Relaxed structures: Al3V3N8

One point defect at a time was put into Al3V3N8: N vacancy (site 5 of 8); N vacancy (site 8 of 8); V vacancy (site 1 of 3). The perfect cell has 28 atoms. Its lattice was held, and the atoms relaxed.

Al3V3N8 (Pm), relaxed in PBEsol (Quantum ESPRESSO):
{"group": "Pm", "cell": {"a": 7.57, "b": 3.156, "c": 7.896, "beta": 116.79}, "sites": [["Al", "1a", 0.7645, 0, 0.1558], ["Al", "1a", 0.8377, 0, 0.5615], ["Al", "1b", 0.2184, 0.5, 0.8383], ["N", "1a", 0.0349, 0, 0.3491], ["N", "1a", 0.2706, 0, 0.9815], ["N", "1a", 0.6375, 0, 0.3084], ["N", "1a", 0.6883, 0, 0.7024], ["N", "1b", 0.3213, 0.5, 0.3197], ["N", "1b", 0.3585, 0.5, 0.6894], ["N", "1b", 0.7209, 0.5, 0.0206], ["N", "1b", 0.9813, 0.5, 0.6171], ["V", "1a", 0.3831, 0, 0.2327], ["V", "1b", 0.1596, 0.5, 0.45], ["V", "1b", 0.6233, 0.5, 0.7735]]}

A neutral N vacancy (site 5 of 8) in Al3V3N8 (Pm), 28-atom cell, spin-polarized, relaxed in PBEsol (Quantum ESPRESSO):
27
Lattice="0 -6.312 0 7.8898 0 0.3119 -3.6765 3.156 6.6168" pbc="T T T"
N 2.966 -1.578 0.235
Al 2.843 -3.149 1.223
Al 2.843 -0.007 1.223
Al 5.812 -3.167 1.799
Al 5.812 0.011 1.799
N 6.737 -4.734 2.124
N 1.206 -3.135 2.173
N 6.692 -1.578 2.18
N 1.206 -0.021 2.173
V 0.419 -4.734 2.582
N 4.133 -3.217 2.583
V 0.378 -1.578 2.646
N 4.133 0.061 2.583
V 3.791 -3.193 4.295
V 3.791 0.037 4.295
N 0.059 1.578 4.338
N 0.052 -1.578 4.457
N 2.915 -1.578 4.597
N 2.863 1.578 4.683
N -2.552 -3.16 4.868
N -2.552 0.004 4.868
Al -1.644 -1.578 5.244
Al -1.606 1.578 5.224
V 1.435 -1.578 5.636
V 1.221 1.578 5.745
N 1.541 -3.11 6.593
N 1.541 -0.046 6.593

A neutral N vacancy (site 8 of 8) in Al3V3N8 (Pm), 28-atom cell, spin-polarized, relaxed in PBEsol (Quantum ESPRESSO):
27
Lattice="0 -6.312 0 7.8898 0 0.3119 -3.6765 3.156 6.6168" pbc="T T T"
N 2.928 -4.723 0.228
N 2.928 -1.589 0.228
Al 2.867 -3.156 1.223
Al 2.869 0 1.194
Al 5.819 -3.156 1.834
Al 5.837 0 1.785
N 6.728 -4.736 2.137
N 6.728 -1.576 2.137
N 1.231 -3.156 2.194
N 1.239 0 2.169
V 0.419 -4.739 2.58
N 4.138 -3.156 2.626
V 0.419 -1.573 2.58
N 4.16 0 2.621
V 3.771 -3.156 4.322
N 0.046 -1.53 4.335
V 3.763 0 4.282
N 0.046 1.53 4.335
N 2.885 -1.535 4.683
N 2.885 1.535 4.683
N -2.546 -3.156 4.841
Al -1.618 -1.567 5.203
Al -1.618 1.567 5.203
V 1.21 -1.563 5.768
V 1.21 1.563 5.768
N 1.591 -3.156 6.581
N 1.585 0 6.628
